Relaxed structures: CaIrO3

In CaIrO3, one Ir atom in 6 was replaced by V, Ga or Rh. All runs used one cell of 30 atoms, in which the atoms and the lattice relaxed.

V substituting for Ir in CaIrO3 (P6322), 1 in 6, relaxed in r2SCAN:
{"group": "R32", "cell": {"a": 9.46, "c": 15.529}, "sites": [["Ca", "9d", 0, 0.337, 0], ["Ca", "9e", 0, 0.6583, 0.5], ["Ir", "3b", 0, 0, 0.5], ["Ir", "6c", 0, 0, 0.1621], ["Ir", "6c", 0, 0, 0.3368], ["O", "18f", 0.0912, 0.9066, 0.9245], ["O", "18f", 0.0917, 0.1834, 0.2505], ["O", "18f", 0.0951, 0.9028, 0.5807], ["V", "3a", 0, 0, 0]]}

V substituting for Ir in CaIrO3 (P6322), 1 in 6, relaxed in PBEsol:
{"group": "R32", "cell": {"a": 9.402, "c": 15.52}, "sites": [["Ca", "9d", 0, 0.3367, 0], ["Ca", "9e", 0, 0.6583, 0.5], ["Ir", "3b", 0, 0, 0.5], ["Ir", "6c", 0, 0, 0.1621], ["Ir", "6c", 0, 0, 0.3363], ["O", "18f", 0.0912, 0.9062, 0.924], ["O", "18f", 0.0917, 0.1841, 0.2502], ["O", "18f", 0.095, 0.9027, 0.581], ["V", "3a", 0, 0, 0]]}

V substituting for Ir in CaIrO3 (P6322), 1 in 6, relaxed in r2SCAN+SOC:
{"group": "R32", "cell": {"a": 9.468, "c": 15.546}, "sites": [["Ca", "9d", 0, 0.3369, 0], ["Ca", "9e", 0, 0.6603, 0.5], ["Ir", "3b", 0, 0, 0.5], ["Ir", "6c", 0, 0, 0.1619], ["Ir", "6c", 0, 0, 0.3365], ["O", "18f", 0.0905, 0.9062, 0.9244], ["O", "18f", 0.0914, 0.1833, 0.25], ["O", "18f", 0.0956, 0.903, 0.5811], ["V", "3a", 0, 0, 0]]}

V substituting for Ir in CaIrO3 (P6322), 1 in 6, relaxed in HSE06:
{"group": "R32", "cell": {"a": 9.559, "c": 15.26}, "sites": [["Ca", "9d", 0, 0.3349, 0], ["Ca", "9e", 0, 0.6722, 0.5], ["Ir", "3b", 0, 0, 0.5], ["Ir", "6c", 0, 0, 0.1687], ["Ir", "6c", 0, 0, 0.3308], ["O", "18f", 0.0843, 0.9082, 0.9222], ["O", "18f", 0.0938, 0.9056, 0.586], ["O", "18f", 0.0952, 0.1924, 0.2497], ["V", "3a", 0, 0, 0]]}

Ga substituting for Ir in CaIrO3 (P6322), 1 in 6, relaxed in r2SCAN:
{"group": "R32", "cell": {"a": 9.514, "c": 15.45}, "sites": [["Ca", "9d", 0, 0.3249, 0], ["Ca", "9e", 0, 0.6636, 0.5], ["Ga", "3a", 0, 0, 0], ["Ir", "3b", 0, 0, 0.5], ["Ir", "6c", 0, 0, 0.1701], ["Ir", "6c", 0, 0, 0.3301], ["O", "18f", 0.0905, 0.9076, 0.915], ["O", "18f", 0.0918, 0.9063, 0.5856], ["O", "18f", 0.0953, 0.1941, 0.2515]]}

Ga substituting for Ir in CaIrO3 (P6322), 1 in 6, relaxed in PBEsol:
{"group": "R32", "cell": {"a": 9.446, "c": 15.491}, "sites": [["Ca", "9d", 0, 0.326, 0], ["Ca", "9e", 0, 0.6621, 0.5], ["Ga", "3a", 0, 0, 0], ["Ir", "3b", 0, 0, 0.5], ["Ir", "6c", 0, 0, 0.1696], ["Ir", "6c", 0, 0, 0.3321], ["O", "18f", 0.0915, 0.1842, 0.9147], ["O", "18f", 0.0929, 0.9057, 0.5844], ["O", "18f", 0.0954, 0.1925, 0.2521]]}

Ga substituting for Ir in CaIrO3 (P6322), 1 in 6, relaxed in r2SCAN+SOC:
{"group": "R32", "cell": {"a": 9.468, "c": 15.673}, "sites": [["Ca", "9d", 0, 0.3273, 0], ["Ca", "9e", 0, 0.6591, 0.5], ["Ga", "3a", 0, 0, 0], ["Ir", "3b", 0, 0, 0.5], ["Ir", "6c", 0, 0, 0.1669], ["Ir", "6c", 0, 0, 0.3381], ["O", "18f", 0.0911, 0.9079, 0.2537], ["O", "18f", 0.0912, 0.1843, 0.9164], ["O", "18f", 0.0958, 0.1917, 0.581]]}

Ga substituting for Ir in CaIrO3 (P6322), 1 in 6, relaxed in HSE06:
{"group": "R32", "cell": {"a": 9.531, "c": 15.424}, "sites": [["Ca", "9d", 0, 0.3235, 0], ["Ca", "9e", 0, 0.663, 0.5], ["Ga", "3a", 0, 0, 0], ["Ir", "3b", 0, 0, 0.5], ["Ir", "6c", 0, 0, 0.1704], ["Ir", "6c", 0, 0, 0.3278], ["O", "18f", 0.0889, 0.9072, 0.9148], ["O", "18f", 0.0892, 0.9086, 0.5865], ["O", "18f", 0.0943, 0.1936, 0.2509]]}

Rh substituting for Ir in CaIrO3 (P6322), 1 in 6, relaxed in r2SCAN:
{"group": "R32", "cell": {"a": 9.509, "c": 15.488}, "sites": [["Ca", "9d", 0, 0.3262, 0], ["Ca", "9e", 0, 0.6692, 0.5], ["Ir", "3b", 0, 0, 0.5], ["Ir", "6c", 0, 0, 0.1698], ["Ir", "6c", 0, 0, 0.3295], ["O", "18f", 0.0923, 0.9063, 0.9133], ["O", "18f", 0.0924, 0.9068, 0.5861], ["O", "18f", 0.0957, 0.1946, 0.2503], ["Rh", "3a", 0, 0, 0]]}

Rh substituting for Ir in CaIrO3 (P6322), 1 in 6, relaxed in PBEsol:
{"group": "R32", "cell": {"a": 9.451, "c": 15.467}, "sites": [["Ca", "9d", 0, 0.3267, 0], ["Ca", "9e", 0, 0.669, 0.5], ["Ir", "3b", 0, 0, 0.5], ["Ir", "6c", 0, 0, 0.1693], ["Ir", "6c", 0, 0, 0.3299], ["O", "18f", 0.0925, 0.9061, 0.9137], ["O", "18f", 0.0928, 0.9064, 0.5858], ["O", "18f", 0.0957, 0.1945, 0.2502], ["Rh", "3a", 0, 0, 0]]}

Rh substituting for Ir in CaIrO3 (P6322), 1 in 6, relaxed in r2SCAN+SOC:
{"group": "R32", "cell": {"a": 9.502, "c": 15.549}, "sites": [["Ca", "9d", 0, 0.3262, 0], ["Ca", "9e", 0, 0.6686, 0.5], ["Ir", "3b", 0, 0, 0.5], ["Ir", "6c", 0, 0, 0.1688], ["Ir", "6c", 0, 0, 0.3292], ["O", "18f", 0.0917, 0.907, 0.5861], ["O", "18f", 0.0925, 0.9057, 0.9137], ["O", "18f", 0.095, 0.1939, 0.2497], ["Rh", "3a", 0, 0, 0]]}

Rh substituting for Ir in CaIrO3 (P6322), 1 in 6, relaxed in HSE06:
{"group": "R32", "cell": {"a": 9.521, "c": 15.451}, "sites": [["Ca", "9d", 0, 0.3237, 0], ["Ca", "9e", 0, 0.6683, 0.5], ["Ir", "3b", 0, 0, 0.5], ["Ir", "6c", 0, 0, 0.1702], ["Ir", "6c", 0, 0, 0.3275], ["O", "18f", 0.0898, 0.9089, 0.5869], ["O", "18f", 0.0908, 0.9066, 0.9127], ["O", "18f", 0.0946, 0.1939, 0.2499], ["Rh", "3a", 0, 0, 0]]}
